Relaxed structures: In5Al2Sb7

In In5Al2Sb7, one In atom in 10 (site 1 of 3) was replaced by Mg, Sn or Pb. All runs used one cell of 28 atoms, in which the atoms and the lattice relaxed.

In5Al2Sb7 (P1), relaxed in r2SCAN:
28
Lattice="7.1981 -3.222 -0.0024 5.7549 3.2216 10.0739 -1.4411 -6.4397 10.0742" pbc="T T T"
Sb 3.665 -0.599 3.55
In 8.614 -2.298 4.36
Sb 6.477 -4.05 5.034
In 4.343 -2.3 5.711
Sb 2.088 -3.817 6.523
Sb 9.285 -0.598 6.522
Al 7.181 -5.523 7.173
Sb 5.121 -7.085 7.87
Sb 5.12 -0.643 7.871
In 2.893 -5.521 8.637
In 10.09 -2.302 8.636
Sb 7.892 -3.978 9.247
In 5.759 -8.748 10.073
In 5.758 -2.306 10.074
Sb 3.619 -3.977 10.897
Sb 10.816 -0.757 10.895
In 8.622 -5.522 11.507
In 8.621 0.919 11.508
Sb 6.39 -7.082 12.276
Sb 6.389 -0.641 12.277
Al 4.33 -5.521 12.971
Al 11.527 -2.302 12.97
Sb 9.421 -3.819 13.623
In 7.172 -2.296 14.436
Sb 5.035 -4.048 15.11
In 10.099 -5.52 15.784
Al 5.739 -5.521 17.248
Sb 6.45 -3.976 19.323

In5Al2Sb7 (P1), relaxed in PBEsol:
28
Lattice="7.1635 -3.2049 -0.0013 5.7287 3.2042 10.0244 -1.4316 -6.4032 10.0224" pbc="T T T"
Sb 3.645 -0.597 3.532
In 8.575 -2.286 4.343
Sb 6.447 -4.024 5.01
In 4.324 -2.287 5.681
Sb 2.082 -3.796 6.491
Sb 9.244 -0.595 6.491
Al 7.147 -5.492 7.139
Sb 5.095 -7.05 7.832
Sb 5.093 -0.644 7.833
In 2.882 -5.491 8.593
In 10.044 -2.289 8.593
Sb 7.856 -3.953 9.205
In 5.735 -8.699 10.024
In 5.733 -2.293 10.025
Sb 3.603 -3.951 10.838
Sb 10.764 -0.75 10.838
In 8.583 -5.492 11.449
In 8.581 0.914 11.451
Sb 6.365 -7.046 12.215
Sb 6.363 -0.64 12.217
Al 4.313 -5.489 12.904
Al 11.475 -2.288 12.905
Sb 9.375 -3.799 13.555
In 7.142 -2.284 14.367
Sb 5.014 -4.021 15.034
In 10.054 -5.489 15.703
Al 5.714 -5.489 17.163
Sb 6.423 -3.95 19.229

Mg substituting for In (site 1 of 3) in In5Al2Sb7 (P1), 1 in 10, relaxed in r2SCAN:
28
Lattice="7.2051 -3.2177 0.0121 5.7716 3.1971 10.0141 -1.4416 -6.4743 10.039" pbc="T T T"
In 2.869 -2.277 1.472
Sb 3.707 -0.609 3.579
In 8.625 -2.357 4.326
Sb 6.48 -4.057 5.046
Mg 4.358 -2.338 5.677
Sb 2.133 -3.816 6.499
Sb 9.291 -0.62 6.489
Al 7.199 -5.582 7.121
Al 7.173 0.896 7.151
Sb 5.127 -0.668 7.794
Sb 5.114 -7.1 7.87
In 2.86 -5.535 8.589
In 10.124 -2.33 8.596
Sb 7.911 -4.003 9.198
In 5.78 -2.298 9.991
In 5.751 -8.783 10.056
Sb 3.648 -3.975 10.828
Sb 10.829 -0.781 10.866
In 8.628 -5.55 11.456
Sb 6.4 -7.104 12.249
Sb 6.424 -0.681 12.226
Al 4.304 -5.549 12.893
Al 11.57 -2.334 12.938
Sb 9.444 -3.85 13.576
In 7.18 -2.333 14.403
Sb 5.046 -4.091 15.044
In 10.101 -5.571 15.73
Sb 6.472 -4.032 19.256

Mg substituting for In (site 1 of 3) in In5Al2Sb7 (P1), 1 in 10, relaxed in PBEsol:
28
Lattice="7.1718 -3.2015 0.0138 5.7469 3.1798 9.9562 -1.4331 -6.443 9.9808" pbc="T T T"
In 2.854 -2.267 1.467
Sb 3.69 -0.602 3.557
In 8.588 -2.343 4.306
Sb 6.458 -4.038 5.018
Mg 4.342 -2.332 5.636
Sb 2.129 -3.798 6.465
Sb 9.251 -0.617 6.454
Al 7.165 -5.561 7.086
Al 7.139 0.892 7.112
Sb 5.1 -0.669 7.744
Sb 5.085 -7.07 7.829
In 2.848 -5.512 8.544
In 10.079 -2.319 8.548
Sb 7.877 -3.982 9.146
In 5.759 -2.285 9.931
In 5.725 -8.743 10.002
Sb 3.634 -3.948 10.759
Sb 10.777 -0.775 10.803
In 8.59 -5.522 11.392
Sb 6.375 -7.071 12.181
Sb 6.401 -0.685 12.156
Al 4.288 -5.518 12.813
Al 11.521 -2.326 12.862
Sb 9.398 -3.831 13.5
In 7.149 -2.324 14.326
Sb 5.025 -4.069 14.956
In 10.057 -5.546 15.638
Sb 6.445 -4.012 19.15

Sn substituting for In (site 1 of 3) in In5Al2Sb7 (P1), 1 in 10, relaxed in r2SCAN:
28
Lattice="7.1985 -3.2001 0.0203 5.7998 3.2283 10.1386 -1.4596 -6.5083 10.1606" pbc="T T T"
Sb 3.679 -0.585 3.543
In 8.622 -2.248 4.411
Sb 6.51 -4.066 5.082
Sn 4.331 -2.292 5.775
Sb 2.062 -3.882 6.596
Sb 9.333 -0.574 6.581
Al 7.166 -5.522 7.272
Sb 5.125 -7.121 7.954
Sb 5.175 -0.635 7.968
In 2.887 -5.571 8.742
In 10.094 -2.285 8.714
Sb 7.917 -3.991 9.342
In 5.741 -8.792 10.173
In 5.763 -2.34 10.183
Sb 3.625 -4.025 11.004
Sb 10.864 -0.748 10.978
In 8.628 -5.538 11.621
In 8.646 0.912 11.572
Sb 6.4 -7.129 12.38
Sb 6.419 -0.648 12.374
Al 4.347 -5.561 13.087
Al 11.536 -2.298 13.068
Sb 9.451 -3.839 13.744
In 7.183 -2.326 14.528
Sb 5.055 -4.093 15.23
In 10.119 -5.535 15.922
Al 5.763 -5.561 17.373
Sb 6.482 -4.036 19.465

Sn substituting for In (site 1 of 3) in In5Al2Sb7 (P1), 1 in 10, relaxed in PBEsol:
28
Lattice="7.1623 -3.1801 0.0238 5.7755 3.2077 10.0891 -1.4515 -6.4774 10.1132" pbc="T T T"
Sb 3.658 -0.586 3.529
In 8.579 -2.235 4.398
Sb 6.479 -4.041 5.059
Sn 4.311 -2.28 5.748
Sb 2.056 -3.859 6.564
Sb 9.294 -0.571 6.554
Al 7.128 -5.486 7.244
Sb 5.101 -7.089 7.919
Sb 5.15 -0.638 7.934
In 2.876 -5.542 8.699
In 10.046 -2.275 8.673
Sb 7.881 -3.967 9.308
In 5.714 -8.745 10.127
In 5.732 -2.333 10.138
Sb 10.816 -0.743 10.92
Sb 3.607 -4.009 10.952
In 8.607 0.903 11.516
In 8.584 -5.512 11.57
Sb 6.374 -7.099 12.324
Sb 6.393 -0.648 12.313
Al 4.329 -5.536 13.029
Al 11.479 -2.286 13.004
Sb 9.404 -3.824 13.68
In 7.153 -2.314 14.459
Sb 5.037 -4.069 15.16
In 10.071 -5.508 15.847
Al 5.737 -5.535 17.293
Sb 6.458 -4.017 19.377

Pb substituting for In (site 1 of 3) in In5Al2Sb7 (P1), 1 in 10, relaxed in r2SCAN:
28
Lattice="7.2338 -3.2335 0.0022 5.7899 3.233 10.123 -1.4551 -6.4926 10.1358" pbc="T T T"
Sb 3.669 -0.523 3.463
In 8.665 -2.27 4.369
Sb 6.627 -4.151 5.037
Pb 4.355 -2.326 5.736
Sb 2.013 -3.951 6.618
Sb 9.336 -0.594 6.559
Al 7.206 -5.587 7.243
Sb 5.129 -7.141 7.934
Sb 5.184 -0.581 7.988
In 2.899 -5.593 8.742
In 10.13 -2.295 8.697
Sb 7.941 -4.007 9.295
In 5.779 -8.812 10.141
In 5.806 -2.329 10.137
Sb 3.641 -3.98 10.951
Sb 10.872 -0.756 10.971
In 8.664 -5.549 11.575
In 8.648 0.91 11.556
Sb 6.413 -7.113 12.333
Sb 6.433 -0.669 12.351
Al 4.358 -5.532 13.016
Al 11.591 -2.344 13.028
Sb 9.469 -3.849 13.709
In 7.187 -2.347 14.508
Sb 5.042 -4.092 15.185
In 10.146 -5.56 15.877
Al 5.777 -5.545 17.334
Sb 6.471 -4.026 19.432

Pb substituting for In (site 1 of 3) in In5Al2Sb7 (P1), 1 in 10, relaxed in PBEsol:
28
Lattice="7.1824 -3.1981 0.016 5.7772 3.2179 10.0967 -1.4486 -6.4734 10.1112" pbc="T T T"
Sb 3.653 -0.534 3.468
In 8.605 -2.239 4.379
Sb 6.569 -4.108 5.034
Pb 4.331 -2.299 5.738
Sb 2.013 -3.922 6.597
Sb 9.301 -0.58 6.551
Al 7.148 -5.529 7.243
Sb 5.097 -7.105 7.92
Sb 5.172 -0.586 7.979
In 2.882 -5.561 8.722
In 10.071 -2.269 8.684
Sb 7.902 -3.976 9.291
In 5.732 -8.759 10.125
In 5.774 -2.32 10.131
Sb 3.623 -3.97 10.93
Sb 10.823 -0.737 10.938
In 8.61 0.91 11.527
In 8.606 -5.512 11.562
Sb 6.384 -7.09 12.312
Sb 6.409 -0.659 12.328
Al 4.34 -5.513 12.995
Al 11.515 -2.308 13.001
Sb 9.42 -3.827 13.682
In 7.157 -2.331 14.474
Sb 5.028 -4.073 15.151
In 10.09 -5.519 15.846
Al 5.756 -5.521 17.292
Sb 6.455 -4.011 19.387
